Tetragonal CdTiTa from first principles

This crystal was modelled from MgTiTa (P4/nmm) by replacing Mg by Cd.

How was it computed?
r2SCAN: meta-GGA DFT (our DFT code), gave the structure
PBEsol: plane-wave DFT (our DFT code), relaxed for itself

Computing times, on virtual CPUs of a shared AMD EPYC server
Method | k-points | One run
r2SCAN (our DFT code) | 11×11×4 | 52 s on 1 CPU
PBEsol (our DFT code) | 11×11×4 | 33 s on 1 CPU
TPSS (VASP) | 11×11×4 | not given
HSE06 (our DFT code) | 9×9×3 | 1.7 min on 4 CPUs
HSE12s (our DFT code) | 9×9×3 | 85 s on 4 CPUs
One run is the wall time to compute the 6-atom cell from scratch, at fixed geometry with those k-points, plus any analysis of its bands, orbitals and charges, which differs between methods.

The plasma energy is the unscreened one, from the bands' slopes on the Fermi surface, which was sampled on a fine grid of its own, and not on the k-mesh. It is not the plasmon's energy, which is shifted by transitions between bands. Among metals that have been measured, Drude fits to optical data mostly come within 10% of such values for simple and noble metals. They are up to about 40% lower for transition metals and their compounds, and lower still for strongly correlated ones. The mean over directions is a root mean square, and can be far from the value in any one direction: here the values in the basal plane and along c differ by a factor of up to 2.6. Spin-orbit coupling can matter with Ta: in tests on metals with 5d elements, it lowered the plasma energy by 5% typically and 17% at most. The resistivity is only the part that phonons cause in a perfect, ordered crystal, by the Boltzmann equation with harmonic phonons and no thermal expansion. In tests, half of 74 compounds measured 1.1 to 2 times r2SCAN's value, or 1.2 to 2.1 times PBEsol's, in part from their defects. A quarter measured more, carbides often several times as much, and a few about a third less than was computed. Spin-orbit coupling is left out, and can matter with Ta: in tests with Ta, W, Re, Ir and Pt, leaving it out put the resistivity 4 to 36% low. The mean over directions is the inverse of the mean conductivity, and is near a polycrystal's value.

Where are the atoms?
The crystal is tetragonal (P4/nmm). Its primitive cell in extended XYZ format, in Å:
6
Lattice="3.3014 0 0 0 3.3014 0 0 0 10.2234" pbc="T T T"
Cd 1.651 0 0.931
Cd 0 1.651 9.292
Ti 1.651 0 7.441
Ti 0 1.651 2.783
Ta 1.651 0 4.312
Ta 0 1.651 5.911

What does the calculation predict?
Method | Formation energy (eV/atom) | Volume per atom (Å³) | Resistivity from phonons at 300 K (mean over directions), in μΩ cm | Drude plasma energy (mean over directions), in eV
r2SCAN | −0.027 | 18.57 | 31.4 | 3.63
PBEsol | −0.032 | 18.08 | 31.4 | 3.67

It has no band gap in r2SCAN, and the states at the Fermi level are mainly Ti d and Ta d. It has none in HSE06 or HSE12s either.

What is known of its stability?
At 0 K, r2SCAN finds no imaginary vibration in a supercell of 192 atoms.